Relaxed structures: Cr2PtSe2Te4

Biaxial strain was applied to Cr2PtSe2Te4 in the (0001) plane. Positive strain is tensile. Indices refer to the conventional cell of the ordered crystal (P3m1). The atoms and the rest of the lattice relaxed, so that the only stress is the imposed one.

Cr2PtSe2Te4 (P3m1), -1.5% biaxial strain in the (0001) plane, spin-polarized, relaxed in rev-vdW-DF2 (VASP):
{"group": "P3m1", "cell": {"a": 3.79, "c": 16.979}, "sites": [["Cr", "1a", 0, 0, 0.5083], ["Cr", "1a", 0, 0, 0.8445], ["Pt", "1a", 0, 0, 0.1617], ["Se", "1c", "2/3", "1/3", 0.5807], ["Se", "1c", "2/3", "1/3", 0.9184], ["Te", "1b", "1/3", "2/3", 0.0712], ["Te", "1b", "1/3", "2/3", 0.4138], ["Te", "1b", "1/3", "2/3", 0.7501], ["Te", "1c", "2/3", "1/3", 0.2513]]}

Cr2PtSe2Te4 (P3m1), +1.5% biaxial strain in the (0001) plane, spin-polarized, relaxed in rev-vdW-DF2 (VASP):
{"group": "P3m1", "cell": {"a": 3.905, "c": 16.42}, "sites": [["Cr", "1a", 0, 0, 0.5074], ["Cr", "1a", 0, 0, 0.845], ["Pt", "1a", 0, 0, 0.1621], ["Se", "1c", "2/3", "1/3", 0.579], ["Se", "1c", "2/3", "1/3", 0.9185], ["Te", "1b", "1/3", "2/3", 0.073], ["Te", "1b", "1/3", "2/3", 0.4132], ["Te", "1b", "1/3", "2/3", 0.7513], ["Te", "1c", "2/3", "1/3", 0.2503]]}

Cr2PtSe2Te4 (P3m1), +3% biaxial strain in the (0001) plane, spin-polarized, relaxed in rev-vdW-DF2 (VASP):
{"group": "P3m1", "cell": {"a": 3.963, "c": 16.145}, "sites": [["Cr", "1a", 0, 0, 0.5075], ["Cr", "1a", 0, 0, 0.845], ["Pt", "1a", 0, 0, 0.1622], ["Se", "1c", "2/3", "1/3", 0.5786], ["Se", "1c", "2/3", "1/3", 0.918], ["Te", "1b", "1/3", "2/3", 0.0737], ["Te", "1b", "1/3", "2/3", 0.4136], ["Te", "1b", "1/3", "2/3", 0.7517], ["Te", "1c", "2/3", "1/3", 0.2497]]}

Cr2PtSe2Te4 (P3m1), +3% biaxial strain in the (0001) plane, other dimensions held, spin-polarized, relaxed in rev-vdW-DF2 (VASP):
{"group": "P3m1", "cell": {"a": 3.963, "c": 16.683}, "sites": [["Cr", "1a", 0, 0, 0.5056], ["Cr", "1a", 0, 0, 0.8471], ["Pt", "1a", 0, 0, 0.1622], ["Se", "1c", "2/3", "1/3", 0.5749], ["Se", "1c", "2/3", "1/3", 0.9183], ["Te", "1b", "1/3", "2/3", 0.0759], ["Te", "1b", "1/3", "2/3", 0.4133], ["Te", "1b", "1/3", "2/3", 0.7553], ["Te", "1c", "2/3", "1/3", 0.2475]]}
